Relaxed structures: VS2

In VS2, every V atom was replaced by Cr or Mn. Each began in the structure of VS2, and the atoms and the lattice relaxed within its symmetry.

VS2 (Fmm2), spin-polarized, unstable to distortion according to a learned potential, relaxed in r2SCAN+D3(BJ) (VASP):
{"group": "Fmm2", "cell": {"a": 3.176, "b": 12.15, "c": 5.475}, "sites": [["S", "8c", 0, 0.1216, 0.6671], ["V", "4a", 0, 0, 0.0008]]}

VS2 (Fmm2), spin-polarized, unstable to distortion according to a learned potential, relaxed in rev-vdW-DF2 (VASP):
{"group": "Fmm2", "cell": {"a": 3.168, "b": 11.846, "c": 5.456}, "sites": [["S", "8c", 0, 0.125, 0.667], ["V", "4a", 0, 0, 0.001]]}

VS2 (Fmm2), spin-polarized, unstable to distortion according to a learned potential, relaxed in LDA (SIESTA) (doubtful):
{"group": "Fmm2", "cell": {"a": 3.112, "b": 11.314, "c": 5.357}, "sites": [["S", "8c", 0, 0.1303, 0.667], ["V", "4a", 0, 0, 0.0009]]}

CrS2 (Fmm2), relaxed in r2SCAN+D3(BJ) (VASP):
{"group": "Fmm2", "cell": {"a": 3.037, "b": 12.284, "c": 5.239}, "sites": [["Cr", "4a", 0, 0, 0.0007], ["S", "8c", 0, 0.1185, 0.6671]]}

CrS2 (Fmm2), relaxed in LDA (SIESTA):
{"group": "Fmm2", "cell": {"a": 2.99, "b": 11.841, "c": 5.149}, "sites": [["Cr", "4a", 0, 0, 0.0008], ["S", "8c", 0, 0.1238, 0.6671]]}

MnS2 (Fmm2), spin-polarized, unstable to distortion according to a learned potential, relaxed in LDA (SIESTA):
{"group": "Fmm2", "cell": {"a": 3.04, "b": 11.31, "c": 5.206}, "sites": [["Mn", "4a", 0, 0, 0.0013], ["S", "8c", 0, 0.1249, 0.6669]]}

CrS2 (Fmm2), held on the lattice of VS2, relaxed in r2SCAN+D3(BJ) (VASP):
{"group": "Fmm2", "cell": {"a": 3.176, "b": 12.15, "c": 5.474}, "sites": [["Cr", "4a", 0, 0, 0.0007], ["S", "8c", 0, 0.117, 0.6671]]}

CrS2 (Fmm2), held on the lattice of VS2, relaxed in rev-vdW-DF2 (VASP):
{"group": "Fmm2", "cell": {"a": 3.168, "b": 11.846, "c": 5.456}, "sites": [["Cr", "4a", 0, 0, 0.0008], ["S", "8c", 0, 0.121, 0.6671]]}

CrS2 (Fmm2), held on the lattice of VS2, relaxed in LDA (SIESTA):
{"group": "Fmm2", "cell": {"a": 3.112, "b": 11.317, "c": 5.357}, "sites": [["Cr", "4a", 0, 0, 0.0008], ["S", "8c", 0, 0.1262, 0.6671]]}
